Relaxed structures: Ni2Si

One point defect at a time was put into Ni2Si: Ni-on-Si antisite; Si-on-Ni antisite (13-fold site); Ni vacancy (12-fold site). The perfect cell has 36 atoms. Its lattice was held, and the atoms relaxed.

Ni2Si (Pmmn), relaxed in r2SCAN:
{"group": "Pmmn", "origin": 2, "cell": {"a": 2.705, "b": 3.749, "c": 6.378}, "sites": [["Ni", "2a", 0.25, 0.25, 0.1094], ["Ni", "2b", 0.25, 0.75, 0.5504], ["Si", "2a", 0.25, 0.25, 0.756]]}

Ni2Si (Pmmn), relaxed in PBEsol:
{"group": "Pmmn", "origin": 2, "cell": {"a": 2.687, "b": 3.75, "c": 6.395}, "sites": [["Ni", "2a", 0.25, 0.25, 0.1088], ["Ni", "2b", 0.25, 0.75, 0.5522], ["Si", "2a", 0.25, 0.25, 0.7559]]}

A neutral Ni-on-Si antisite in Ni2Si (Pmmn), 36-atom cell, relaxed in r2SCAN:
{"group": "Amm2", "cell": {"a": 8.115, "b": 7.498, "c": 12.756}, "sites": [["Ni", "2a", 0, 0, 0.0532], ["Ni", "2a", 0, 0, 0.3819], ["Ni", "2a", 0, 0, 0.5637], ["Ni", "2b", 0.5, 0, 0.2316], ["Ni", "2b", 0.5, 0, 0.7247], ["Ni", "4c", 0.1623, 0, 0.2203], ["Ni", "4c", 0.1714, 0, 0.7264], ["Ni", "4c", 0.3317, 0, 0.5547], ["Ni", "4c", 0.3371, 0, 0.0561], ["Ni", "4d", 0, 0.2475, 0.7717], ["Ni", "4e", 0.5, 0.2424, 0.4439], ["Ni", "8f", 0.1683, 0.2382, 0.9453], ["Ni", "8f", 0.3315, 0.2487, 0.2747], ["Si", "2a", 0, 0, 0.8763], ["Si", "4c", 0.3059, 0, 0.3784], ["Si", "4c", 0.3364, 0, 0.8791], ["Si", "4e", 0.5, 0.2478, 0.1221], ["Si", "8f", 0.167, 0.2489, 0.6209]]}

A neutral Ni-on-Si antisite in Ni2Si (Pmmn), 36-atom cell, relaxed in PBEsol:
{"group": "Amm2", "cell": {"a": 8.06, "b": 7.5, "c": 12.791}, "sites": [["Ni", "2a", 0, 0, 0.053], ["Ni", "2a", 0, 0, 0.3815], ["Ni", "2a", 0, 0, 0.5627], ["Ni", "2b", 0.5, 0, 0.2299], ["Ni", "2b", 0.5, 0, 0.7239], ["Ni", "4c", 0.1625, 0, 0.2199], ["Ni", "4c", 0.1714, 0, 0.7251], ["Ni", "4c", 0.3323, 0, 0.5543], ["Ni", "4c", 0.3365, 0, 0.0556], ["Ni", "4d", 0, 0.2474, 0.7727], ["Ni", "4e", 0.5, 0.243, 0.4443], ["Ni", "8f", 0.1677, 0.239, 0.9457], ["Ni", "8f", 0.3317, 0.2488, 0.2758], ["Si", "2a", 0, 0, 0.8763], ["Si", "4c", 0.3068, 0, 0.3784], ["Si", "4c", 0.3358, 0, 0.879], ["Si", "4e", 0.5, 0.2478, 0.1221], ["Si", "8f", 0.167, 0.2489, 0.621]]}

A neutral Si-on-Ni antisite (13-fold site) in Ni2Si (Pmmn), 36-atom cell, relaxed in r2SCAN:
{"group": "Amm2", "cell": {"a": 8.115, "b": 7.498, "c": 12.756}, "sites": [["Ni", "2a", 0, 0, 0.556], ["Ni", "2b", 0.5, 0, 0.2247], ["Ni", "2b", 0.5, 0, 0.7247], ["Ni", "4c", 0.1586, 0, 0.2134], ["Ni", "4c", 0.1717, 0, 0.7273], ["Ni", "4c", 0.333, 0, 0.0535], ["Ni", "4c", 0.3362, 0, 0.553], ["Ni", "4d", 0, 0.2497, 0.2744], ["Ni", "4e", 0.5, 0.2489, 0.446], ["Ni", "8f", 0.1593, 0.2425, 0.9486], ["Ni", "8f", 0.3323, 0.2465, 0.2776], ["Si", "2a", 0, 0, 0.0548], ["Si", "2a", 0, 0, 0.3766], ["Si", "2a", 0, 0, 0.8688], ["Si", "4c", 0.3316, 0, 0.3774], ["Si", "4c", 0.3368, 0, 0.8782], ["Si", "4e", 0.5, 0.2483, 0.1231], ["Si", "8f", 0.1761, 0.2375, 0.6243]]}

A neutral Si-on-Ni antisite (13-fold site) in Ni2Si (Pmmn), 36-atom cell, relaxed in PBEsol:
{"group": "Amm2", "cell": {"a": 8.06, "b": 7.5, "c": 12.791}, "sites": [["Ni", "2a", 0, 0, 0.5558], ["Ni", "2b", 0.5, 0, 0.2239], ["Ni", "2b", 0.5, 0, 0.7243], ["Ni", "4c", 0.1591, 0, 0.2129], ["Ni", "4c", 0.1714, 0, 0.7268], ["Ni", "4c", 0.3333, 0, 0.0532], ["Ni", "4c", 0.3366, 0, 0.5529], ["Ni", "4d", 0, 0.2491, 0.2751], ["Ni", "4e", 0.5, 0.249, 0.4462], ["Ni", "8f", 0.1596, 0.2437, 0.9487], ["Ni", "8f", 0.3324, 0.2465, 0.2782], ["Si", "2a", 0, 0, 0.0541], ["Si", "2a", 0, 0, 0.3767], ["Si", "2a", 0, 0, 0.8686], ["Si", "4c", 0.332, 0, 0.3775], ["Si", "4c", 0.3364, 0, 0.8782], ["Si", "4e", 0.5, 0.2484, 0.123], ["Si", "8f", 0.1756, 0.2372, 0.6244]]}

A neutral Ni vacancy (12-fold site) in Ni2Si (Pmmn), 36-atom cell, relaxed in r2SCAN:
{"group": "Amm2", "cell": {"a": 8.115, "b": 7.498, "c": 12.756}, "sites": [["Ni", "2a", 0, 0, 0.5256], ["Ni", "2b", 0.5, 0, 0.1953], ["Ni", "2b", 0.5, 0, 0.6937], ["Ni", "4c", 0.1629, 0, 0.1929], ["Ni", "4c", 0.1671, 0, 0.6953], ["Ni", "4c", 0.328, 0, 0.5244], ["Ni", "4c", 0.337, 0, 0.0235], ["Ni", "4d", 0, 0.2496, 0.8051], ["Ni", "4e", 0.5, 0.2468, 0.4749], ["Ni", "8f", 0.158, 0.2408, 0.9772], ["Ni", "8f", 0.3316, 0.2497, 0.3052], ["Si", "2b", 0.5, 0, 0.3715], ["Si", "2b", 0.5, 0, 0.871], ["Si", "4c", 0.1642, 0, 0.8718], ["Si", "4c", 0.1652, 0, 0.3731], ["Si", "4d", 0, 0.2455, 0.1281], ["Si", "8f", 0.3309, 0.2484, 0.1273]]}

A neutral Ni vacancy (12-fold site) in Ni2Si (Pmmn), 36-atom cell, relaxed in PBEsol:
{"group": "Amm2", "cell": {"a": 8.06, "b": 7.5, "c": 12.791}, "sites": [["Ni", "2a", 0, 0, 0.5265], ["Ni", "2b", 0.5, 0, 0.1957], ["Ni", "2b", 0.5, 0, 0.6942], ["Ni", "4c", 0.1632, 0, 0.1933], ["Ni", "4c", 0.167, 0, 0.6955], ["Ni", "4c", 0.3283, 0, 0.5253], ["Ni", "4c", 0.3369, 0, 0.0246], ["Ni", "4d", 0, 0.2498, 0.8046], ["Ni", "4e", 0.5, 0.2471, 0.474], ["Ni", "8f", 0.1583, 0.2412, 0.9763], ["Ni", "8f", 0.3317, 0.2499, 0.305], ["Si", "2b", 0.5, 0, 0.3716], ["Si", "2b", 0.5, 0, 0.8713], ["Si", "4c", 0.1642, 0, 0.8718], ["Si", "4c", 0.1654, 0, 0.3732], ["Si", "4d", 0, 0.244, 0.1275], ["Si", "8f", 0.3312, 0.2486, 0.1274]]}
